Relaxed structures: SnSiC2

In SnSiC2, one Sn atom in 9 (site 1 of 3) was replaced by Al, Sb or Bi. All runs used one cell of 36 atoms, in which the atoms and the lattice relaxed.

SnSiC2 (P3m1), relaxed in PBEsol (GPAW):
{"group": "P3m1", "cell": {"a": 3.323, "c": 16.414}, "sites": [["C", "1a", 0, 0, 0.1495], ["C", "1a", 0, 0, 0.6006], ["C", "1b", "1/3", "2/3", 0.4506], ["C", "1b", "1/3", "2/3", 0.7824], ["C", "1c", "2/3", "1/3", 0.2993], ["C", "1c", "2/3", "1/3", 0.9641], ["Si", "1a", 0, 0, 0.487], ["Si", "1b", "1/3", "2/3", 0.3355], ["Si", "1c", "2/3", "1/3", 0.184], ["Sn", "1a", 0, 0, 0.0154], ["Sn", "1b", "1/3", "2/3", 0.6519], ["Sn", "1c", "2/3", "1/3", 0.8335]]}

Al substituting for Sn (site 1 of 3) in SnSiC2 (P3m1), 1 in 9, spin-polarized, relaxed in PBEsol (GPAW):
{"group": "P31m", "cell": {"a": 5.711, "c": 16.392}, "sites": [["Al", "1a", 0, 0, 0.6506], ["C", "1a", 0, 0, 0.4503], ["C", "1a", 0, 0, 0.7743], ["C", "2b", "1/3", "2/3", 0.4522], ["C", "2b", "1/3", "2/3", 0.7817], ["C", "3c", 0, 0.317, 0.6027], ["C", "3c", 0, 0.3333, 0.1494], ["C", "3c", 0, 0.6663, 0.2998], ["C", "3c", 0, 0.6672, 0.9627], ["Si", "1a", 0, 0, 0.3359], ["Si", "2b", "1/3", "2/3", 0.3369], ["Si", "3c", 0, 0.3302, 0.4891], ["Si", "3c", 0, 0.6664, 0.1846], ["Sn", "2b", "1/3", "2/3", 0.651], ["Sn", "3c", 0, 0.3336, 0.0156], ["Sn", "3c", 0, 0.672, 0.8317]]}

Sb substituting for Sn (site 1 of 3) in SnSiC2 (P3m1), 1 in 9, spin-polarized, relaxed in PBEsol (GPAW):
{"group": "P31m", "cell": {"a": 5.745, "c": 16.409}, "sites": [["C", "1a", 0, 0, 0.4504], ["C", "1a", 0, 0, 0.7791], ["C", "2b", "1/3", "2/3", 0.451], ["C", "2b", "1/3", "2/3", 0.7824], ["C", "3c", 0, 0.3297, 0.5997], ["C", "3c", 0, 0.3334, 0.1503], ["C", "3c", 0, 0.6664, 0.3001], ["C", "3c", 0, 0.6673, 0.9643], ["Sb", "1a", 0, 0, 0.6505], ["Si", "1a", 0, 0, 0.3344], ["Si", "2b", "1/3", "2/3", 0.335], ["Si", "3c", 0, 0.3329, 0.4842], ["Si", "3c", 0, 0.667, 0.1849], ["Sn", "2b", "1/3", "2/3", 0.6531], ["Sn", "3c", 0, 0.3335, 0.0167], ["Sn", "3c", 0, 0.6665, 0.8344]]}

Bi substituting for Sn (site 1 of 3) in SnSiC2 (P3m1), 1 in 9, spin-polarized, relaxed in PBEsol (GPAW):
{"group": "P31m", "cell": {"a": 5.767, "c": 16.513}, "sites": [["Bi", "1a", 0, 0, 0.6523], ["C", "1a", 0, 0, 0.45], ["C", "1a", 0, 0, 0.7919], ["C", "2b", "1/3", "2/3", 0.4486], ["C", "2b", "1/3", "2/3", 0.7822], ["C", "3c", 0, 0.3331, 0.1503], ["C", "3c", 0, 0.3458, 0.5964], ["C", "3c", 0, 0.6646, 0.966], ["C", "3c", 0, 0.6667, 0.299], ["Si", "1a", 0, 0, 0.3344], ["Si", "2b", "1/3", "2/3", 0.334], ["Si", "3c", 0, 0.3365, 0.483], ["Si", "3c", 0, 0.6673, 0.1846], ["Sn", "2b", "1/3", "2/3", 0.6518], ["Sn", "3c", 0, 0.3322, 0.0174], ["Sn", "3c", 0, 0.6621, 0.8365]]}
